Relaxed structures: SiC

Shear strain was applied to SiC between [11-20] and [1-100]. The strain is the decrease of the right angle between them, in hundredths of a radian. Only the atoms relaxed in the strained cells.

SiC (P63mc), relaxed in optB88-vdW (SIESTA):
{"group": "P6_3mc", "cell": {"a": 3.111, "c": 5.108}, "sites": [["C", "2b", "1/3", "2/3", 0.3802], ["Si", "2b", "1/3", "2/3", 0.0048]]}

SiC (P63mc), +1.2% shear strain between [11-20] and [1-100], relaxed in r2SCAN (VASP):
{"group": "P2_1", "cell": {"a": 3.059, "b": 5.047, "c": 3.075, "beta": 119.48}, "sites": [["C", "2a", 0.3333, 0.6196, 0.6683], ["Si", "2a", 0.3333, 0.9954, 0.6668]]}

SiC (P63mc), +1.2% shear strain between [11-20] and [1-100], relaxed in AM05 (VASP):
{"group": "P2_1", "cell": {"a": 3.06, "b": 5.045, "c": 3.076, "beta": 119.48}, "sites": [["C", "2a", 0.3333, 0.6196, 0.6685], ["Si", "2a", 0.3333, 0.9954, 0.6668]]}

SiC (P63mc), +1.2% shear strain between [11-20] and [1-100], relaxed in optB88-vdW (SIESTA):
{"group": "P2_1", "cell": {"a": 3.094, "b": 5.108, "c": 3.111, "beta": 119.48}, "sites": [["C", "2a", 0.3333, 0.6198, 0.6683], ["Si", "2a", 0.3333, 0.9952, 0.6668]]}

SiC (P63mc), +2.4% shear strain between [11-20] and [1-100], relaxed in r2SCAN (VASP):
{"group": "P2_1", "cell": {"a": 3.043, "b": 5.047, "c": 3.075, "beta": 118.97}, "sites": [["C", "2a", 0.3332, 0.6196, 0.67], ["Si", "2a", 0.3333, 0.9954, 0.6669]]}

SiC (P63mc), +2.4% shear strain between [11-20] and [1-100], relaxed in AM05 (VASP):
{"group": "P2_1", "cell": {"a": 3.044, "b": 5.045, "c": 3.076, "beta": 118.97}, "sites": [["C", "2a", 0.3332, 0.6196, 0.6703], ["Si", "2a", 0.3333, 0.9954, 0.667]]}

SiC (P63mc), +2.4% shear strain between [11-20] and [1-100], relaxed in optB88-vdW (SIESTA):
{"group": "P2_1", "cell": {"a": 3.078, "b": 5.108, "c": 3.111, "beta": 118.97}, "sites": [["C", "2a", 0.3332, 0.6198, 0.67], ["Si", "2a", 0.3333, 0.9952, 0.667]]}

SiC (P63mc), +3.6% shear strain between [11-20] and [1-100], relaxed in r2SCAN (VASP):
{"group": "P2_1", "cell": {"a": 3.027, "b": 5.047, "c": 3.075, "beta": 118.44}, "sites": [["C", "2a", 0.333, 0.6196, 0.6716], ["Si", "2a", 0.3333, 0.9954, 0.6671]]}

SiC (P63mc), +3.6% shear strain between [11-20] and [1-100], relaxed in AM05 (VASP):
{"group": "P2_1", "cell": {"a": 3.028, "b": 5.045, "c": 3.076, "beta": 118.44}, "sites": [["C", "2a", 0.333, 0.6196, 0.672], ["Si", "2a", 0.3333, 0.9954, 0.6672]]}

SiC (P63mc), +3.6% shear strain between [11-20] and [1-100], relaxed in optB88-vdW (SIESTA):
{"group": "P2_1", "cell": {"a": 3.062, "b": 5.108, "c": 3.111, "beta": 118.44}, "sites": [["C", "2a", 0.333, 0.6198, 0.6716], ["Si", "2a", 0.3333, 0.9952, 0.6671]]}
